Relaxed structures: Nb2O5

Films of Nb2O5 with (010) faces were cut to different thicknesses. Each has the bulk's composition, and bare surfaces. The in-plane lattice was held at the bulk's, and all atoms relaxed.

Nb2O5 (Pmmn), relaxed in LDA (VASP):
{"group": "Pmmn", "origin": 2, "cell": {"a": 3.797, "b": 12.844, "c": 3.897}, "sites": [["Nb", "4e", 0.25, 0.1034, 0.9438], ["O", "2a", 0.25, 0.25, 0.9881], ["O", "4e", 0.25, 0.1, 0.4816], ["O", "4e", 0.25, 0.565, 0.0051]]}

The (010) surface of Nb2O5 (Pmmn), 6.4 Å film, relaxed in LDA (VASP):
7
Lattice="3.8967 0 0 0 3.7964 0 0 0 17.7528" pbc="T T F"
O 0.03 1.898 6.601
O 2.003 0 6.696
Nb 0.184 0 7.008
O 0.136 0 8.876
Nb 0.184 0 10.744
O 2.003 0 11.057
O 0.03 1.898 11.152

The (010) surface of Nb2O5 (Pmmn), 12.8 Å film, relaxed in r2SCAN (VASP):
14
Lattice="3.9692 0 0 0 3.8208 0 0 0 24.1733" pbc="T T F"
O 1.873 0 6.637
O 3.841 1.91 6.577
Nb 0.096 0 6.97
O 0.039 0 8.854
Nb 0.266 0 10.743
O 2.045 0 10.769
O 0.023 1.91 11.252
O 3.946 0 12.922
O 1.924 1.91 13.404
Nb 3.704 1.91 13.43
O 3.93 1.91 15.319
Nb 3.874 1.91 17.203
O 2.096 1.91 17.536
O 0.128 0 17.596

The (010) surface of Nb2O5 (Pmmn), 12.8 Å film, relaxed in LDA (VASP):
14
Lattice="3.8967 0 0 0 3.7964 0 0 0 24.1733" pbc="T T F"
O 3.788 1.898 6.626
O 1.87 0 6.662
Nb 0.058 0 7.005
O 0.03 0 8.875
Nb 0.215 0 10.757
O 2.016 0 10.789
O 0.02 1.898 11.263
O 3.877 0 12.911
O 1.881 1.898 13.384
Nb 3.682 1.898 13.417
O 3.866 1.898 15.298
Nb 3.838 1.898 17.168
O 0.109 0 17.547
O 2.027 1.898 17.511

The (010) surface of Nb2O5 (Pmmn), 19.3 Å film, relaxed in LDA (VASP):
21
Lattice="3.8967 0 0 0 3.7964 0 0 0 30.5937" pbc="T T F"
O 3.834 1.898 6.624
O 1.916 0 6.66
Nb 0.105 0 7.004
O 0.076 0 8.873
Nb 0.258 0 10.755
O 2.06 0 10.789
O 0.062 1.898 11.257
O 0.024 0 12.913
O 1.921 1.898 13.372
Nb 3.722 1.898 13.413
O 3.895 1.898 15.297
O 1.921 1.898 17.222
Nb 3.722 1.898 17.181
O 0.024 0 17.681
O 0.062 1.898 19.337
Nb 0.258 0 19.839
O 2.06 0 19.805
O 0.076 0 21.72
Nb 0.105 0 23.59
O 1.916 0 23.934
O 3.834 1.898 23.97
